Crystal record: Al10AsP7Sb2 (Pm)

Al10AsP7Sb2 was modelled from In5As4Sb (R-3m; itself made from InAs by substitution) by replacing In by Al, then replacing 87.5% of the As by P in an ordered pattern.

How was it computed?
Structure relaxed by PBEsol in the program VASP. Relaxed separately: the machine-learned potential PET-OMat-S.

Computing times, on virtual CPUs of a shared Intel Xeon server
Method | k-points | One run
PBEsol (VASP) | 12×7×3 | 4.8 min on 2 CPUs
r2SCAN (VASP) | 12×7×3 | 3.9 min on 8 CPUs
r2SCAN-L (VASP) | 12×7×3 | 2.5 min on 8 CPUs
PET-OMat-S | n/a | under 1 s on 1 CPU
One run is the wall time to compute the 20-atom cell from scratch, at fixed geometry with those k-points, plus any analysis of its bands, orbitals and charges, which differs between methods.

The formation energy's elemental references include orthorhombic P. The density of states is a broadened average over interpolated bands, and can be 20% or more from the value at the Fermi level itself.

Where are the atoms?
The crystal is monoclinic (Pm). Its primitive cell in extended XYZ format, in Å:
20
Lattice="3.6093 0 0 0 -6.2642 -0.0066 0 2.0721 -15.5673" pbc="T T T"
P 0 0.005 -4.439
P 1.805 -3.15 -4.474
P 0 -4.186 -11.149
P 1.805 -1.056 -11.118
P 0 -0.017 -14.086
P 1.805 -3.134 -14.07
P 0 -4.178 -1.466
As 1.805 -1.048 -1.473
Al 0 -4.211 -5.753
Al 1.805 -1.029 -5.702
Al 0 -0.001 -9.866
Al 1.805 -3.149 -9.872
Al 1.805 1.015 -12.716
Al 0 -2.076 -12.689
Al 0 -4.146 -15.508
Al 1.805 -1.096 -15.545
Al 1.805 -5.169 -2.871
Al 0 -2.158 -2.92
Sb 1.805 1.03 -7.811
Sb 0 -2.092 -7.779

What does the calculation predict?
Method | Formation energy (eV/atom) | Volume per atom (Å³) | Bulk modulus (GPa) | Density of states within 0.4 eV of E_F (states/eV per atom)
PBEsol | −0.288 | 17.60 | n/a | 0.28
PET-OMat-S | −0.268 | 18.06 | 81 | n/a

It has no band gap in PBEsol, and the states at the Fermi level are mainly Sb p, P p and Al s.

What is known of its stability?
At 0 K, PET-OMat-S finds no imaginary vibration in a supercell of 80 atoms. Its PBEsol energy of mixing from Al5As4Sb and Al5P4Sb in the R-3m structure is +3 meV/atom.